Crystal record: LaCuAuSn2 (I-4m2)

LaCuAuSn2 was modelled from LaCuAuGe2 (I-4m2) by replacing Ge by Sn.

Structure relaxed by r2SCAN in our DFT code. Relaxed separately: the hybrid HSE06 (our DFT code), PBEsol (our DFT code) and the machine-learned potential PET-OMAD-S.

Computing times, on virtual CPUs of a shared AMD EPYC server
Method | k-points | One run
r2SCAN (our DFT code) | 9×9×9 | 59 s on 1 CPU
r2SCAN (GPAW) | 9×9×9 | not given
PBEsol (our DFT code) | 9×9×9 | 43 s on 1 CPU
r2SCAN+SOC (our DFT code) | 9×9×9 | 2.1 min on 1 CPU
HSE06 (our DFT code) | 7×7×7 | 62 s on 4 CPUs
PET-OMAD-S | n/a | under 1 s on 1 CPU
One run is the wall time to compute the 5-atom cell from scratch, at fixed geometry with those k-points, plus any analysis of its bands, orbitals and charges, which differs between methods.

A machine-learned potential finds that this structure, once disturbed, distorts and gains at least 40 meV per atom. HSE06 tends to make a metal's bands too wide and its moments too large, so a GGA is often nearer to measurement. The density of states is a broadened average over interpolated bands, and can be 20% or more from the value at the Fermi level itself.

The crystal is tetragonal, I-4m2 (No. 119), with a = 4.555 Å, c = 11.211 Å. Its sites are Cu 2c (0, 1/2, 1/4); Sn 4e (0, 0, 0.3749); La 2a (0, 0, 0); Au 2d (1/2, 0, 1/4).

Method | Formation energy (eV/atom) | Volume per atom (Å³) | Density of states at E_F (states/eV per atom) | Highest phonon at Γ (cm⁻¹)
r2SCAN | −0.542 | 23.26 | 0.29 | n/a
HSE06 | −0.588 | 23.23 | 0.21 | 193
PBEsol | −0.527 | 22.59 | 0.29 | 199
PET-OMAD-S | −0.511 | 22.62 | n/a | 197

It has no band gap in r2SCAN. It has none in HSE06 either.

At 0 K, PBEsol finds it unstable, with imaginary vibration at the zone centre (down to 45i cm⁻¹).